Relaxed structures: SmCsSe2

In SmCsSe2, every Sm atom was replaced by Sc, La or Bi. Each began in the structure of SmCsSe2, and the atoms and the lattice relaxed within its symmetry.

SmCsSe2 (R-3m), spin-polarized, relaxed in SCAN+rVV10 (VASP):
{"group": "R-3m", "cell": {"a": 4.359, "c": 24.657}, "sites": [["Cs", "3a", 0, 0, 0], ["Se", "6c", 0, 0, 0.2287], ["Sm", "3b", 0, 0, 0.5]]}

SmCsSe2 (R-3m), spin-polarized, relaxed in HISS (our DFT code):
{"group": "R-3m", "cell": {"a": 4.369, "c": 25.195}, "sites": [["Cs", "3a", 0, 0, 0], ["Se", "6c", 0, 0, 0.2304], ["Sm", "3b", 0, 0, 0.5]]}

ScCsSe2 (R-3m), relaxed in PBEsol (our DFT code):
{"group": "R-3m", "cell": {"a": 3.99, "c": 24.424}, "sites": [["Cs", "3a", 0, 0, 0], ["Sc", "3b", 0, 0, 0.5], ["Se", "6c", 0, 0, 0.2263]]}

ScCsSe2 (R-3m), relaxed in SCAN+rVV10 (VASP):
{"group": "R-3m", "cell": {"a": 4.026, "c": 24.733}, "sites": [["Cs", "3a", 0, 0, 0], ["Sc", "3b", 0, 0, 0.5], ["Se", "6c", 0, 0, 0.2259]]}

ScCsSe2 (R-3m), relaxed in HISS (our DFT code):
{"group": "R-3m", "cell": {"a": 4.037, "c": 24.665}, "sites": [["Cs", "3a", 0, 0, 0], ["Sc", "3b", 0, 0, 0.5], ["Se", "6c", 0, 0, 0.2256]]}

ScCsSe2 (R-3m), relaxed in HSE06 (our DFT code):
{"group": "R-3m", "cell": {"a": 4.046, "c": 24.736}, "sites": [["Cs", "3a", 0, 0, 0], ["Sc", "3b", 0, 0, 0.5], ["Se", "6c", 0, 0, 0.2256]]}

LaCsSe2 (R-3m), relaxed in PBEsol (our DFT code):
{"group": "R-3m", "cell": {"a": 4.429, "c": 24.663}, "sites": [["Cs", "3a", 0, 0, 0], ["La", "3b", 0, 0, 0.5], ["Se", "6c", 0, 0, 0.2308]]}

LaCsSe2 (R-3m), relaxed in SCAN+rVV10 (VASP):
{"group": "R-3m", "cell": {"a": 4.459, "c": 24.982}, "sites": [["Cs", "3a", 0, 0, 0], ["La", "3b", 0, 0, 0.5], ["Se", "6c", 0, 0, 0.2309]]}

LaCsSe2 (R-3m), relaxed in HISS (our DFT code):
{"group": "R-3m", "cell": {"a": 4.476, "c": 24.991}, "sites": [["Cs", "3a", 0, 0, 0], ["La", "3b", 0, 0, 0.5], ["Se", "6c", 0, 0, 0.2307]]}

LaCsSe2 (R-3m), relaxed in HSE06 (our DFT code):
{"group": "R-3m", "cell": {"a": 4.483, "c": 25.069}, "sites": [["Cs", "3a", 0, 0, 0], ["La", "3b", 0, 0, 0.5], ["Se", "6c", 0, 0, 0.2304]]}

BiCsSe2 (R-3m), relaxed in PBEsol (our DFT code):
{"group": "R-3m", "cell": {"a": 4.296, "c": 24.809}, "sites": [["Bi", "3b", 0, 0, 0.5], ["Cs", "3a", 0, 0, 0], ["Se", "6c", 0, 0, 0.2318]]}

BiCsSe2 (R-3m), relaxed in SCAN+rVV10 (VASP):
{"group": "R-3m", "cell": {"a": 4.316, "c": 25.075}, "sites": [["Bi", "3b", 0, 0, 0.5], ["Cs", "3a", 0, 0, 0], ["Se", "6c", 0, 0, 0.2314]]}

BiCsSe2 (R-3m), relaxed in r2SCAN (our DFT code):
{"group": "R-3m", "cell": {"a": 4.342, "c": 25.208}, "sites": [["Bi", "3b", 0, 0, 0.5], ["Cs", "3a", 0, 0, 0], ["Se", "6c", 0, 0, 0.2309]]}

BiCsSe2 (R-3m), relaxed in HISS (our DFT code):
{"group": "R-3m", "cell": {"a": 4.315, "c": 25.041}, "sites": [["Bi", "3b", 0, 0, 0.5], ["Cs", "3a", 0, 0, 0], ["Se", "6c", 0, 0, 0.2305]]}

BiCsSe2 (R-3m), held on the lattice of SmCsSe2, relaxed in PBEsol (our DFT code):
{"group": "R-3m", "cell": {"a": 4.32, "c": 24.499}, "sites": [["Bi", "3b", 0, 0, 0.5], ["Cs", "3a", 0, 0, 0], ["Se", "6c", 0, 0, 0.2319]]}

BiCsSe2 (R-3m), held on the lattice of SmCsSe2, relaxed in SCAN+rVV10 (VASP):
{"group": "R-3m", "cell": {"a": 4.358, "c": 24.665}, "sites": [["Bi", "3b", 0, 0, 0.5], ["Cs", "3a", 0, 0, 0], ["Se", "6c", 0, 0, 0.2314]]}

BiCsSe2 (R-3m), held on the lattice of SmCsSe2, relaxed in r2SCAN (our DFT code):
{"group": "R-3m", "cell": {"a": 4.396, "c": 24.86}, "sites": [["Bi", "3b", 0, 0, 0.5], ["Cs", "3a", 0, 0, 0], ["Se", "6c", 0, 0, 0.2307]]}

BiCsSe2 (R-3m), held on the lattice of SmCsSe2, relaxed in HISS (our DFT code):
{"group": "R-3m", "cell": {"a": 4.37, "c": 25.195}, "sites": [["Bi", "3b", 0, 0, 0.5], ["Cs", "3a", 0, 0, 0], ["Se", "6c", 0, 0, 0.2297]]}

BiCsSe2 (R-3m), held on the lattice of SmCsSe2, relaxed in HSE06 (our DFT code):
{"group": "R-3m", "cell": {"a": 4.387, "c": 25.199}, "sites": [["Bi", "3b", 0, 0, 0.5], ["Cs", "3a", 0, 0, 0], ["Se", "6c", 0, 0, 0.2298]]}
